Relaxed structures: Ta2NbAsO10

Hydrostatic pressure was applied to Ta2NbAsO10. The atoms and the lattice relaxed at each pressure.

Ta2NbAsO10 (Pm), at 5 GPa, relaxed in PBE:
{"group": "Pm", "cell": {"a": 3.873, "b": 3.764, "c": 12.71, "beta": 90.02}, "sites": [["As", "1a", 0.9137, 0, 0.146], ["Nb", "1a", 0.9581, 0, 0.8642], ["O", "1a", 0.0033, 0, 0.0115], ["O", "1a", 0.0042, 0, 0.299], ["O", "1a", 0.0053, 0, 0.6888], ["O", "1a", 0.4812, 0, 0.1451], ["O", "1a", 0.4936, 0, 0.8577], ["O", "1b", 0.0071, 0.5, 0.8201], ["O", "1b", 0.014, 0.5, 0.4966], ["O", "1b", 0.5176, 0.5, 0.6477], ["O", "1b", 0.5234, 0.5, 0.3509], ["O", "1b", 0.9952, 0.5, 0.1779], ["Ta", "1b", 0.0349, 0.5, 0.6469], ["Ta", "1b", 0.0484, 0.5, 0.3475]]}

Ta2NbAsO10 (Pm), at 10 GPa, relaxed in PBE:
{"group": "Pm", "cell": {"a": 3.835, "b": 3.729, "c": 12.634, "beta": 90.05}, "sites": [["As", "1a", 0.9166, 0, 0.8536], ["Nb", "1a", 0.9623, 0, 0.1353], ["O", "1a", 0.0029, 0, 0.9882], ["O", "1a", 0.0039, 0, 0.7015], ["O", "1a", 0.0052, 0, 0.3106], ["O", "1a", 0.4789, 0, 0.8539], ["O", "1a", 0.4921, 0, 0.1433], ["O", "1b", 0.0081, 0.5, 0.1799], ["O", "1b", 0.0148, 0.5, 0.5036], ["O", "1b", 0.5176, 0.5, 0.353], ["O", "1b", 0.526, 0.5, 0.6487], ["O", "1b", 0.9958, 0.5, 0.8229], ["Ta", "1b", 0.0291, 0.5, 0.3531], ["Ta", "1b", 0.0468, 0.5, 0.6525]]}

Ta2NbAsO10 (Pm), at 15 GPa, relaxed in PBE:
{"group": "Pm", "cell": {"a": 3.807, "b": 3.697, "c": 12.559, "beta": 90.11}, "sites": [["As", "1a", 0.9173, 0, 0.8531], ["Nb", "1a", 0.9642, 0, 0.1348], ["O", "1a", 0.0019, 0, 0.9878], ["O", "1a", 0.0031, 0, 0.7019], ["O", "1a", 0.0046, 0, 0.3101], ["O", "1a", 0.4761, 0, 0.8529], ["O", "1a", 0.4904, 0, 0.1444], ["O", "1b", 0.0088, 0.5, 0.1798], ["O", "1b", 0.0158, 0.5, 0.5037], ["O", "1b", 0.5182, 0.5, 0.3539], ["O", "1b", 0.5289, 0.5, 0.6483], ["O", "1b", 0.9956, 0.5, 0.8236], ["Ta", "1b", 0.0273, 0.5, 0.3531], ["Ta", "1b", 0.0477, 0.5, 0.6526]]}

Ta2NbAsO10 (Pm), at 20 GPa, relaxed in PBE:
{"group": "Pm", "cell": {"a": 3.783, "b": 3.667, "c": 12.487, "beta": 90.17}, "sites": [["As", "1a", 0.9167, 0, 0.8526], ["Nb", "1a", 0.9642, 0, 0.1342], ["O", "1a", 0.0006, 0, 0.9873], ["O", "1a", 0.0019, 0, 0.7021], ["O", "1a", 0.0037, 0, 0.3094], ["O", "1a", 0.4728, 0, 0.8519], ["O", "1a", 0.4883, 0, 0.1456], ["O", "1b", 0.0096, 0.5, 0.1797], ["O", "1b", 0.0171, 0.5, 0.5038], ["O", "1b", 0.5195, 0.5, 0.3557], ["O", "1b", 0.5323, 0.5, 0.6479], ["O", "1b", 0.9949, 0.5, 0.8242], ["Ta", "1b", 0.0279, 0.5, 0.353], ["Ta", "1b", 0.0506, 0.5, 0.6525]]}
